Relaxed structures: TiGeO4

One point defect at a time was put into TiGeO4: O vacancy (next to 2 Ge and 1 Ti); Ge-on-Ti antisite; Ge vacancy. The perfect cell has 24 atoms. Its lattice was held, and the atoms relaxed.

A neutral O vacancy (next to 2 Ge and 1 Ti) in TiGeO4 (Cmmm), 24-atom cell, relaxed in PBEsol (VASP):
{"group": "Imm2", "cell": {"a": 6.403, "b": 11.577, "c": 6.429}, "sites": [["Ge", "4d", 0, 0.1251, 0.489], ["Ge", "4d", 0, 0.3756, 0.506], ["O", "2a", 0, 0, 0.6965], ["O", "2b", 0, 0.5, 0.312], ["O", "2b", 0, 0.5, 0.6938], ["O", "4d", 0, 0.2468, 0.6895], ["O", "4d", 0, 0.2567, 0.3064], ["O", "8e", 0.1977, 0.1234, 0.013], ["O", "8e", 0.2004, 0.3762, 0.9932], ["Ti", "2a", 0, 0, 0.9791], ["Ti", "2b", 0, 0.5, 0.0052], ["Ti", "4d", 0, 0.2513, 0.9989]]}

A neutral Ge-on-Ti antisite in TiGeO4 (Cmmm), 24-atom cell, relaxed in PBEsol (VASP):
{"group": "Immm", "cell": {"a": 6.403, "b": 6.429, "c": 11.577}, "sites": [["Ge", "2c", 0, 0, 0.5], ["Ge", "4j", 0, 0.5, 0.1238], ["Ge", "4j", 0, 0.5, 0.3745], ["O", "4g", 0, 0.3079, 0], ["O", "4h", 0, 0.3075, 0.5], ["O", "8l", 0, 0.31, 0.2488], ["O", "8m", 0.1952, 0, 0.3779], ["O", "8m", 0.1992, 0, 0.1257], ["Ti", "2a", 0, 0, 0], ["Ti", "4i", 0, 0, 0.2495]]}

A neutral Ge vacancy in TiGeO4 (Cmmm), 24-atom cell, spin-polarized, relaxed in PBEsol (VASP):
{"group": "C2/m", "cell": {"a": 13.242, "b": 6.403, "c": 6.429, "beta": 119.04}, "sites": [["Ge", "2b", 0, 0.5, 0], ["Ge", "4i", 0.2432, 0.5, 0.2288], ["O", "4g", 0, 0.1977, 0], ["O", "4h", 0, 0.3069, 0.5], ["O", "4i", 0.1182, 0.5, 0.9244], ["O", "4i", 0.124, 0.5, 0.3131], ["O", "4i", 0.1414, 0, 0.4688], ["O", "4i", 0.1558, 0, 0.9], ["O", "8j", 0.2455, 0.2008, 0.2375], ["Ti", "4i", 0.1144, 0.5, 0.611], ["Ti", "4i", 0.1202, 0, 0.1745]]}
